Relaxed structures: Pd3Se4

Films of Pd3Se4 were cut with (001) or (110) faces. Each has the bulk's composition, and bare surfaces. The in-plane lattice was held at the bulk's, and all atoms relaxed.

Pd3Se4 (C2/m), relaxed in r2SCAN+D3(BJ):
{"group": "C2/m", "cell": {"a": 12.718, "b": 3.814, "c": 6.351, "beta": 118.79}, "sites": [["Pd", "2a", 0, 0, 0], ["Pd", "4i", 0.2381, 0.5, 0.7156], ["Se", "4i", 0.1138, 0, 0.4562], ["Se", "4i", 0.1385, 0.5, 0.9839]]}

The (001) surface of Pd3Se4 (C2/m), 11.1 Å film, relaxed in r2SCAN:
14
Lattice="3.8342 0 0 -1.9171 6.4358 0 0 0 23.6244" pbc="T T F"
Se 1.917 2.856 6.613
Pd 1.917 0.657 7.611
Se 0 4.991 8.908
Se 0 1.341 9.065
Pd 1.917 3.187 9.053
Pd 1.917 5.693 10.592
Se 1.917 3.283 11.582
Se 1.917 0.032 12.042
Pd 0 4.058 13.032
Pd 1.917 0.127 14.571
Se 0 1.973 14.559
Se 1.917 4.759 14.717
Pd 1.917 2.657 16.014
Se 1.917 0.458 17.012

The (001) surface of Pd3Se4 (C2/m), 11.1 Å film, relaxed in PBEsol:
14
Lattice="3.8419 0 0 -1.9209 6.2037 0 0 0 23.6244" pbc="T T F"
Se 1.921 2.882 6.654
Pd 1.921 0.665 7.586
Se 0 1.295 9.031
Se 0 4.833 8.96
Pd 1.921 3.089 9.099
Pd 1.921 5.521 10.636
Se 1.921 3.071 11.601
Se 1.921 0.124 12.023
Pd 0 3.877 12.989
Pd 1.921 0.106 14.526
Se 0 1.9 14.593
Se 1.921 4.565 14.664
Pd 1.921 2.53 16.038
Se 1.921 0.312 16.97

The (001) surface of Pd3Se4 (C2/m), 11.1 Å film, relaxed in r2SCAN+D3(BJ):
14
Lattice="3.8141 0 0 -1.9071 6.3588 0 0 0 23.6244" pbc="T T F"
Se 1.907 2.858 6.612
Pd 1.907 0.648 7.592
Se 0 4.935 8.926
Se 0 1.328 9.063
Pd 1.907 3.146 9.062
Pd 1.907 5.632 10.612
Se 1.907 3.2 11.582
Se 1.907 0.075 12.042
Pd 0 4.002 13.012
Pd 1.907 0.128 14.562
Se 0 1.947 14.561
Se 1.907 4.699 14.698
Pd 1.907 2.627 16.033
Se 1.907 0.417 17.012

The (110) surface of Pd3Se4 (C2/m), 10.9 Å film, relaxed in r2SCAN:
21
Lattice="6.3923 -0.0495 0 -3.0663 5.974 0 0 0 22.8482" pbc="T T F"
Se -2.153 5.609 6.676
Se 1.957 3.064 7.081
Pd 0.002 4.517 7.125
Pd 0.119 1.661 7.882
Se 4.251 0.405 8.189
Pd 3.043 4.667 8.688
Se -1.069 3.492 9.191
Se 0.932 0.555 10.185
Pd 0.166 5.477 10.403
Se 2.143 3.944 10.931
Pd -0.02 2.648 11.424
Se 4.209 1.303 11.918
Pd 3.12 5.744 12.446
Se -0.972 4.742 12.663
Se 1.029 1.805 13.657
Pd 3.309 0.581 14.16
Se 2.101 4.842 14.66
Pd -0.159 3.636 14.967
Pd -0.042 0.78 15.723
Se 4.395 2.183 15.767
Se -0.954 5.662 16.173

The (110) surface of Pd3Se4 (C2/m), 10.9 Å film, relaxed in PBEsol:
21
Lattice="6.349 -0.0002 0 -3.0012 5.7592 0 0 0 22.8482" pbc="T T F"
Se -2.082 5.22 6.7
Se 2.067 2.802 7.121
Pd 0.103 4.237 7.187
Pd 0.148 1.483 7.872
Se 4.182 0.437 8.154
Pd 3.036 4.441 8.731
Se -1.03 3.296 9.204
Se 0.908 0.49 10.18
Pd 0.224 5.29 10.36
Se 2.195 3.771 10.989
Pd 0 2.563 11.424
Se 4.154 1.355 11.859
Pd 3.124 5.595 12.488
Se -0.909 4.636 12.668
Se 1.03 1.83 13.644
Pd 3.313 0.685 14.117
Se 2.167 4.689 14.694
Pd -0.148 3.643 14.976
Pd -0.103 0.889 15.661
Se 4.282 2.324 15.727
Se -0.92 5.665 16.148

The (110) surface of Pd3Se4 (C2/m), 10.9 Å film, relaxed in r2SCAN+D3(BJ):
21
Lattice="6.3507 -0.033 0 -3.0315 5.9061 0 0 0 22.8482" pbc="T T F"
Se -2.129 5.499 6.674
Se 1.99 2.98 7.096
Pd 0.033 4.434 7.133
Pd 0.12 1.615 7.883
Se 4.202 0.422 8.183
Pd 3.029 4.602 8.701
Se -1.049 3.438 9.201
Se 0.922 0.546 10.186
Pd 0.187 5.423 10.399
Se 2.157 3.88 10.947
Pd -0.013 2.622 11.424
Se 4.167 1.33 11.901
Pd 3.106 5.693 12.45
Se -0.948 4.697 12.662
Se 1.023 1.805 13.647
Pd 3.295 0.608 14.147
Se 2.122 4.788 14.665
Pd -0.147 3.628 14.966
Pd -0.059 0.809 15.715
Se 4.335 2.23 15.752
Se -0.929 5.65 16.174
